Monoclinic Ba3AuAg3 from first principles

The starting structure is a calculated one from the Alexandria database (agm005938962).

Method
Our DFT code relaxed the cell in r2SCAN, with our DFT code's soft PAW datasets, plane waves to 500 eV, Gaussian smearing of 0.1 eV. That geometry also served for the hybrid HSE06 (our DFT code). A copy was also relaxed with PBEsol (our DFT code) and the machine-learned potential SevenNet-0.

Computing times, on virtual CPUs of a shared AMD EPYC server
Method | k-points | One run
r2SCAN (our DFT code) | 8×8×2 | 2.6 min on 2 CPUs
r2SCAN (VASP) | 8×8×2 | not given
PBEsol (our DFT code) | 8×8×2 | 88 s on 2 CPUs
r2SCAN+SOC (our DFT code) | 8×8×2 | 2.4 min on 8 CPUs
rMS-RPBEl (VASP) | 8×8×2 | not given
HSE06 (our DFT code) | 8×8×2 | 2.1 min on 16 CPUs
SevenNet-0 | n/a | under 1 s on 1 CPU
One run is the wall time to compute the 14-atom cell from scratch, at fixed geometry with those k-points, plus any analysis of its bands, orbitals and charges, which differs between methods.

HSE06 tends to make a metal's bands too wide and its moments too large, so a GGA is often nearer to measurement. The density of states is a broadened average over interpolated bands, and can be 20% or more from the value at the Fermi level itself.

Properties
Formation energy (eV/atom): r2SCAN gives −0.404, PBEsol gives −0.347, SevenNet-0 gives −0.449
Volume per atom (Å³): r2SCAN gives 33.31, PBEsol gives 31.53, SevenNet-0 gives 34.77
Bulk modulus (GPa): PBEsol gives 30, SevenNet-0 gives 26
Density of states within 0.4 eV of E_F (states/eV per atom): r2SCAN gives 0.60, HSE06 gives 0.52, PBEsol gives 0.61
Shear modulus (GPa): PBEsol gives 13, SevenNet-0 gives 12
Debye temperature from elasticity (K): PBEsol gives 146, SevenNet-0 gives 140
Highest phonon at Γ (cm⁻¹): PBEsol gives 147, SevenNet-0 gives 129

It has no band gap in r2SCAN. It has none in HSE06 either.

Stability
At 0 K, PBEsol finds no imaginary vibration at the zone centre.

Structure
The crystal is monoclinic, C2/m (No. 12), with a = 12.175 Å, b = 4.735 Å, c = 17.240 Å, β = 110.2°. Its sites are Ag 4i (0.0562, 0, 0.9431), 4i (0.3219, 0, 0.2680), 4i (0.5288, 0, 0.4229); Ba 4i (0.0272, 0, 0.2669), 4i (0.1759, 0, 0.5777), 4i (0.6757, 0, 0.0952); Au 4i (0.3940, 0, 0.1261).